Crystal record: Rb2K2Au4Se3S (Imm2)

Rb2K2Au4Se3S was built from RbKAu2S2 (Amm2) by replacing 75% of the S by Se in an ordered pattern.

We optimised the atoms and lattice with plane-wave r2SCAN in our DFT code, keeping the symmetry. We then ran the hybrid HSE06 (our DFT code) and TASK (GPAW) on the result. For comparison we relaxed it with PBEsol (our DFT code).

Computing times, on virtual CPUs of a shared AMD EPYC server
Method | k-points | One run
r2SCAN (our DFT code) | 5×5×5 | 2.6 min on 1 CPU
PBEsol (our DFT code) | 5×5×5 | 92 s on 1 CPU
TASK (GPAW) | 5×5×5 | not given
RS-DDH (VASP) | 3×3×3 | not given
HSE06 (our DFT code) | 3×3×3 | 85 s on 2 CPUs
One run is the wall time to compute the 12-atom cell from scratch, at fixed geometry with those k-points, plus any analysis of its bands, orbitals and charges, which differs between methods. One run of RS-DDH (VASP) leaves out the run for its permittivity.

The formation energy's elemental references include the S8 molecule. TASK is a meta-GGA for band gaps, whose exchange depends strongly on the kinetic energy density, with LDA correlation.

The crystal is orthorhombic (Imm2). Its primitive cell in extended XYZ format, in Å:
12
Lattice="0 6.6466 0 0 0 -8.242 -6.7831 3.3233 4.121" pbc="T T T"
Se -0.056 6.647 -3.43
Se -6.727 6.647 -3.43
Se -3.392 3.323 -2.749
S -3.392 6.647 1.418
K -3.392 3.323 1.898
K -3.392 6.647 -2.131
Rb -0.046 6.647 -8.195
Rb -6.737 6.647 0.047
Au -5.111 3.323 -1.027
Au -5.016 6.647 -5.167
Au -1.672 3.323 -1.027
Au -1.767 6.647 -5.167

Property | r2SCAN | HSE06 | PBEsol | TASK
Band gap (eV) | 2.20 | 2.74 | 1.72 | 3.20
Formation energy (eV/atom) | −0.859 | n/a | −0.685 | n/a
Volume per atom (Å³) | 30.97 | n/a | 30.06 | n/a
Harmonic-mean electron mass (m_e) | 0.415 | n/a | 0.370 | 0.458
Harmonic-mean hole mass (m_e) | 0.85 | n/a | 0.76 | 1.01
Long-wavelength refractive index | 2.10 | n/a | 2.22 | n/a

In r2SCAN the gap is indirect; the valence edge is mainly Se p and Au d.

At 0 K, r2SCAN finds a vibration that is very soft or unstable.